Relaxed structures: ZrMoN2

Films of ZrMoN2 with (11-20) faces were cut to different thicknesses. Each has the bulk's composition, and bare surfaces. Indices refer to the conventional cell of the ordered crystal (P-6m2). The in-plane lattice was held at the bulk's, and all atoms relaxed.

The (11-20) surface of ZrMoN2 (P-6m2), 7.3 Å film, relaxed in PBEsol (Quantum ESPRESSO):
20
Lattice="5.8275 0 0 0 5.0907 0 0 0 18.8795" pbc="T T F"
Zr 0 4.353 6.392
N 1.547 0.702 6.66
N 4.28 0.702 6.66
Mo 2.914 4.353 6.705
Zr 0 1.685 7.857
Mo 2.914 1.731 7.98
N 1.556 3.393 7.98
N 4.272 3.393 7.98
N 1.566 0.89 9.44
N 4.262 0.89 9.44
Mo 2.914 4.238 9.44
Zr 0 4.262 9.44
Mo 2.914 1.731 10.9
N 1.556 3.393 10.899
N 4.272 3.393 10.899
Zr 0 1.685 11.022
N 1.547 0.702 12.22
N 4.28 0.702 12.22
Mo 2.914 4.353 12.175
Zr 0 4.353 12.487
